Relaxed structures: ThO2

Shear strain was applied to ThO2 between [001] and [110]. The strain is the decrease of the right angle between them, in hundredths of a radian. Only the atoms relaxed in the strained cells.

ThO2 (Fm-3m), relaxed in vdW-DF-cx (VASP):
{"group": "Fm-3m", "cell": {"a": 5.575}, "sites": [["O", "8c", 0.25, 0.25, 0.25], ["Th", "4a", 0, 0, 0]]}

ThO2 (Fm-3m), relaxed in LAK (VASP):
{"group": "Fm-3m", "cell": {"a": 5.654}, "sites": [["O", "8c", 0.25, 0.25, 0.25], ["Th", "4a", 0, 0, 0]]}

ThO2 (Fm-3m), +1.8% shear strain between [001] and [110], relaxed in r2SCAN (our DFT code):
{"group": "C2/m", "cell": {"a": 6.803, "b": 3.961, "c": 3.961, "beta": 124.58}, "sites": [["O", "4i", 0.2499, 0.5, 0.251], ["Th", "2a", 0, 0, 0]]}

ThO2 (Fm-3m), +1.8% shear strain between [001] and [110], relaxed in PBEsol (our DFT code):
{"group": "C2/m", "cell": {"a": 6.749, "b": 3.93, "c": 3.93, "beta": 124.58}, "sites": [["O", "4i", 0.2499, 0.5, 0.2512], ["Th", "2a", 0, 0, 0]]}

ThO2 (Fm-3m), +1.8% shear strain between [001] and [110], relaxed in vdW-DF-cx (VASP):
{"group": "C2/m", "cell": {"a": 6.77, "b": 3.942, "c": 3.942, "beta": 124.58}, "sites": [["O", "4i", 0.2499, 0.5, 0.2514], ["Th", "2a", 0, 0, 0]]}

ThO2 (Fm-3m), +1.8% shear strain between [001] and [110], relaxed in LAK (VASP):
{"group": "C2/m", "cell": {"a": 6.866, "b": 3.998, "c": 3.998, "beta": 124.58}, "sites": [["O", "4i", 0.2499, 0.5, 0.2508], ["Th", "2a", 0, 0, 0]]}

ThO2 (Fm-3m), +3.6% shear strain between [001] and [110], relaxed in r2SCAN (our DFT code):
{"group": "C2/m", "cell": {"a": 6.744, "b": 3.961, "c": 3.962, "beta": 123.88}, "sites": [["O", "4i", 0.2497, 0.5, 0.252], ["Th", "2a", 0, 0, 0]]}

ThO2 (Fm-3m), +3.6% shear strain between [001] and [110], relaxed in PBEsol (our DFT code):
{"group": "C2/m", "cell": {"a": 6.691, "b": 3.93, "c": 3.93, "beta": 123.88}, "sites": [["O", "4i", 0.2497, 0.5, 0.2523], ["Th", "2a", 0, 0, 0]]}

ThO2 (Fm-3m), +3.6% shear strain between [001] and [110], relaxed in vdW-DF-cx (VASP):
{"group": "C2/m", "cell": {"a": 6.712, "b": 3.942, "c": 3.943, "beta": 123.88}, "sites": [["O", "4i", 0.2497, 0.5, 0.2526], ["Th", "2a", 0, 0, 0]]}

ThO2 (Fm-3m), +3.6% shear strain between [001] and [110], relaxed in LAK (VASP):
{"group": "C2/m", "cell": {"a": 6.807, "b": 3.998, "c": 3.998, "beta": 123.88}, "sites": [["O", "4i", 0.2498, 0.5, 0.2514], ["Th", "2a", 0, 0, 0]]}

ThO2 (Fm-3m), +5.4% shear strain between [001] and [110], relaxed in r2SCAN (our DFT code):
{"group": "C2/m", "cell": {"a": 6.686, "b": 3.961, "c": 3.963, "beta": 123.19}, "sites": [["O", "4i", 0.2494, 0.5, 0.2528], ["Th", "2a", 0, 0, 0]]}

ThO2 (Fm-3m), +5.4% shear strain between [001] and [110], relaxed in PBEsol (our DFT code):
{"group": "C2/m", "cell": {"a": 6.633, "b": 3.93, "c": 3.931, "beta": 123.19}, "sites": [["O", "4i", 0.2494, 0.5, 0.2533], ["Th", "2a", 0, 0, 0]]}

ThO2 (Fm-3m), +5.4% shear strain between [001] and [110], relaxed in vdW-DF-cx (VASP):
{"group": "C2/m", "cell": {"a": 6.655, "b": 3.942, "c": 3.944, "beta": 123.19}, "sites": [["O", "4i", 0.2494, 0.5, 0.2537], ["Th", "2a", 0, 0, 0]]}

ThO2 (Fm-3m), +5.4% shear strain between [001] and [110], relaxed in LAK (VASP):
{"group": "C2/m", "cell": {"a": 6.748, "b": 3.998, "c": 3.999, "beta": 123.19}, "sites": [["O", "4i", 0.2495, 0.5, 0.252], ["Th", "2a", 0, 0, 0]]}
